Relaxed structures: SnSi4C5

Shear strain was applied to SnSi4C5 between [1-100] and [0001]. The strain is the decrease of the right angle between them, in hundredths of a radian. Indices refer to the conventional cell of the ordered crystal (R3m). Only the atoms relaxed in the strained cells.

SnSi4C5 (R3m), +4.5% shear strain between [1-100] and [0001], relaxed in PBE (VASP):
{"group": "Cm", "cell": {"a": 5.532, "b": 3.193, "c": 13.193, "beta": 95.45}, "sites": [["C", "2a", 0.1036, 0.5, 0.8083], ["C", "2a", 0.1205, 0, 0.382], ["C", "2a", 0.3775, 0.5, 0.6209], ["C", "2a", 0.3939, 0, 0.1916], ["C", "2a", 0.4991, 0.5, 0.0005], ["Si", "2a", 0.0469, 0, 0.1449], ["Si", "2a", 0.1514, 0.5, 0.9532], ["Si", "2a", 0.4238, 0.5, 0.7618], ["Si", "2a", 0.4406, 0, 0.3366], ["Sn", "2a", 0.1926, 0, 0.5502]]}

SnSi4C5 (R3m), +6.75% shear strain between [1-100] and [0001], relaxed in PBE (VASP):
{"group": "Cm", "cell": {"a": 5.534, "b": 3.193, "c": 13.156, "beta": 94.18}, "sites": [["C", "2a", 0.1032, 0.5, 0.8083], ["C", "2a", 0.1177, 0, 0.3821], ["C", "2a", 0.3791, 0.5, 0.6209], ["C", "2a", 0.3932, 0, 0.1916], ["C", "2a", 0.4984, 0.5, 0.0006], ["Si", "2a", 0.0468, 0, 0.1449], ["Si", "2a", 0.1511, 0.5, 0.9531], ["Si", "2a", 0.4247, 0.5, 0.7618], ["Si", "2a", 0.439, 0, 0.3366], ["Sn", "2a", 0.1969, 0, 0.5501]]}
